Relaxed structures: C18H22N2O4

In C18H22N2O4, every N atom was replaced by P, As or Sb. Each began in the structure of C18H22N2O4, and the atoms and the lattice relaxed within its symmetry.

C18H22N2O4 (P-1), relaxed in rVV10 (our DFT code):
{"group": "P-1", "cell": {"a": 7.016, "b": 7.216, "c": 8.562, "alpha": 93.39, "beta": 91.7, "gamma": 114.8}, "sites": [["C", "2i", 0.1235, 0.5924, 0.2819], ["C", "2i", 0.1354, 0.3599, 0.089], ["C", "2i", 0.2234, 0.0673, 0.635], ["C", "2i", 0.2592, 0.7578, 0.205], ["C", "2i", 0.2708, 0.5166, 0.0051], ["C", "2i", 0.3369, 0.7221, 0.063], ["C", "2i", 0.3481, 0.2065, 0.5133], ["C", "2i", 0.4269, 0.4351, 0.5597], ["C", "2i", 0.484, 0.8917, 0.9712], ["H", "2i", 0.0615, 0.6193, 0.3918], ["H", "2i", 0.0796, 0.1997, 0.0453], ["H", "2i", 0.0884, 0.7734, 0.6798], ["H", "2i", 0.2458, 0.1638, 0.4044], ["H", "2i", 0.2926, 0.4752, 0.5714], ["H", "2i", 0.2991, 0.9117, 0.2566], ["H", "2i", 0.3196, 0.4765, 0.8933], ["H", "2i", 0.3627, 0.1171, 0.0257], ["H", "2i", 0.4239, 0.8574, 0.8476], ["H", "2i", 0.4807, 0.1682, 0.4866], ["H", "2i", 0.4895, 0.5284, 0.3238], ["N", "2i", 0.0629, 0.3967, 0.2264], ["O", "2i", 0.1583, 0.1247, 0.752], ["O", "2i", 0.19, 0.8723, 0.6001]]}

C18H22P2O4 (P-1), relaxed in HSE06+D3 (VASP):
{"group": "P-1", "cell": {"a": 7.062, "b": 7.526, "c": 9.807, "alpha": 90.82, "beta": 101.95, "gamma": 114.32}, "sites": [["C", "2i", 0.092, 0.2184, 0.603], ["C", "2i", 0.1162, 0.528, 0.0354], ["C", "2i", 0.2043, 0.352, 0.5054], ["C", "2i", 0.2183, 0.6781, 0.8168], ["C", "2i", 0.2778, 0.648, 0.9557], ["C", "2i", 0.3399, 0.1489, 0.0275], ["C", "2i", 0.3603, 0.7922, 0.7407], ["C", "2i", 0.4457, 0.4262, 0.5474], ["C", "2i", 0.4926, 0.7328, 0.0283], ["H", "2i", 0.0504, 0.6101, 0.7645], ["H", "2i", 0.1397, 0.3952, 0.0581], ["H", "2i", 0.1407, 0.2658, 0.4019], ["H", "2i", 0.1571, 0.6117, 0.1377], ["H", "2i", 0.1575, 0.4733, 0.4967], ["H", "2i", 0.1627, 0.8728, 0.331], ["H", "2i", 0.1814, 0.0878, 0.9584], ["H", "2i", 0.296, 0.81, 0.634], ["H", "2i", 0.4693, 0.2917, 0.8626], ["H", "2i", 0.4888, 0.3024, 0.5452], ["H", "2i", 0.4961, 0.5052, 0.344], ["O", "2i", 0.0949, 0.7778, 0.3936], ["O", "2i", 0.1581, 0.1141, 0.6715], ["P", "2i", 0.3691, 0.0866, 0.1961]]}

C18H22P2O4 (P-1), relaxed in rVV10 (our DFT code):
{"group": "P-1", "cell": {"a": 6.969, "b": 7.41, "c": 9.745, "alpha": 92.02, "beta": 102.33, "gamma": 113.25}, "sites": [["C", "2i", 0.0894, 0.2145, 0.6005], ["C", "2i", 0.1183, 0.5269, 0.0363], ["C", "2i", 0.2002, 0.3493, 0.5026], ["C", "2i", 0.2206, 0.6755, 0.8161], ["C", "2i", 0.2818, 0.6473, 0.9576], ["C", "2i", 0.33, 0.1464, 0.0198], ["C", "2i", 0.3639, 0.7896, 0.7404], ["C", "2i", 0.4461, 0.4228, 0.5457], ["C", "2i", 0.4997, 0.7348, 0.034], ["H", "2i", 0.0502, 0.6061, 0.7613], ["H", "2i", 0.135, 0.2618, 0.3962], ["H", "2i", 0.1416, 0.3903, 0.0568], ["H", "2i", 0.1528, 0.4742, 0.496], ["H", "2i", 0.1609, 0.6115, 0.1419], ["H", "2i", 0.1644, 0.8725, 0.3285], ["H", "2i", 0.1691, 0.083, 0.9479], ["H", "2i", 0.2988, 0.8068, 0.6319], ["H", "2i", 0.4622, 0.2879, 0.855], ["H", "2i", 0.4902, 0.2964, 0.5373], ["H", "2i", 0.4933, 0.5117, 0.342], ["O", "2i", 0.0995, 0.776, 0.3923], ["O", "2i", 0.1568, 0.1053, 0.6664], ["P", "2i", 0.3596, 0.0859, 0.1922]]}

C18H22P2O4 (P-1), relaxed in r2SCAN+D3(BJ) (our DFT code):
{"group": "P-1", "cell": {"a": 6.959, "b": 7.422, "c": 9.787, "alpha": 92.3, "beta": 102.11, "gamma": 113.77}, "sites": [["C", "2i", 0.0908, 0.2149, 0.6008], ["C", "2i", 0.1183, 0.531, 0.0367], ["C", "2i", 0.2011, 0.3504, 0.5046], ["C", "2i", 0.2178, 0.6761, 0.8176], ["C", "2i", 0.2804, 0.649, 0.9573], ["C", "2i", 0.3319, 0.147, 0.0234], ["C", "2i", 0.3605, 0.7886, 0.7418], ["C", "2i", 0.4462, 0.4229, 0.5451], ["C", "2i", 0.4988, 0.7359, 0.0315], ["H", "2i", 0.0471, 0.6072, 0.7646], ["H", "2i", 0.1333, 0.2638, 0.3989], ["H", "2i", 0.1457, 0.3992, 0.0616], ["H", "2i", 0.1553, 0.4748, 0.5004], ["H", "2i", 0.1585, 0.6205, 0.139], ["H", "2i", 0.1622, 0.8759, 0.3304], ["H", "2i", 0.1705, 0.0845, 0.9533], ["H", "2i", 0.2941, 0.8048, 0.6349], ["H", "2i", 0.462, 0.2859, 0.8589], ["H", "2i", 0.4878, 0.2966, 0.5347], ["H", "2i", 0.4909, 0.5124, 0.3436], ["O", "2i", 0.0976, 0.7796, 0.3925], ["O", "2i", 0.1591, 0.1084, 0.6655], ["P", "2i", 0.3631, 0.0887, 0.1937]]}

C18H22As2O4 (P-1), relaxed in rVV10 (our DFT code):
{"group": "P-1", "cell": {"a": 6.621, "b": 7.649, "c": 9.929, "alpha": 94.28, "beta": 101.89, "gamma": 109.78}, "sites": [["As", "2i", 0.3473, 0.0889, 0.1902], ["C", "2i", 0.0953, 0.2149, 0.5939], ["C", "2i", 0.1217, 0.5411, 0.0398], ["C", "2i", 0.1984, 0.3471, 0.501], ["C", "2i", 0.2149, 0.6707, 0.8214], ["C", "2i", 0.2839, 0.6517, 0.9613], ["C", "2i", 0.3187, 0.1495, 0.0097], ["C", "2i", 0.3503, 0.7757, 0.7437], ["C", "2i", 0.4521, 0.4246, 0.5432], ["C", "2i", 0.4936, 0.2616, 0.9617], ["H", "2i", 0.04, 0.5989, 0.7691], ["H", "2i", 0.1346, 0.4621, 0.498], ["H", "2i", 0.1384, 0.2654, 0.3947], ["H", "2i", 0.1412, 0.6348, 0.1355], ["H", "2i", 0.1559, 0.0885, 0.9367], ["H", "2i", 0.1622, 0.8713, 0.3344], ["H", "2i", 0.1757, 0.4274, 0.0762], ["H", "2i", 0.277, 0.7855, 0.637], ["H", "2i", 0.4562, 0.2818, 0.8527], ["H", "2i", 0.4861, 0.6909, 0.4689], ["H", "2i", 0.4902, 0.5148, 0.3454], ["O", "2i", 0.1024, 0.7764, 0.393], ["O", "2i", 0.1745, 0.1087, 0.6515]]}

C18H22As2O4 (P-1), relaxed in r2SCAN+D3(BJ) (our DFT code):
{"group": "P-1", "cell": {"a": 6.714, "b": 7.627, "c": 9.886, "alpha": 94.24, "beta": 101.52, "gamma": 110.9}, "sites": [["As", "2i", 0.3551, 0.0881, 0.1918], ["C", "2i", 0.0956, 0.2169, 0.5948], ["C", "2i", 0.1202, 0.5393, 0.0387], ["C", "2i", 0.2006, 0.3479, 0.5013], ["C", "2i", 0.2127, 0.6716, 0.8211], ["C", "2i", 0.2807, 0.6505, 0.9598], ["C", "2i", 0.3263, 0.1505, 0.014], ["C", "2i", 0.3478, 0.7782, 0.7437], ["C", "2i", 0.4506, 0.4254, 0.5437], ["C", "2i", 0.4989, 0.264, 0.965], ["H", "2i", 0.0398, 0.6007, 0.7698], ["H", "2i", 0.1404, 0.4631, 0.497], ["H", "2i", 0.1405, 0.2641, 0.396], ["H", "2i", 0.1444, 0.6323, 0.1355], ["H", "2i", 0.159, 0.8701, 0.3359], ["H", "2i", 0.1651, 0.0905, 0.9422], ["H", "2i", 0.1684, 0.4234, 0.0723], ["H", "2i", 0.2753, 0.7889, 0.6381], ["H", "2i", 0.4617, 0.286, 0.8569], ["H", "2i", 0.4921, 0.691, 0.467], ["H", "2i", 0.4928, 0.5118, 0.3456], ["O", "2i", 0.0984, 0.7766, 0.3946], ["O", "2i", 0.1715, 0.1133, 0.6543]]}
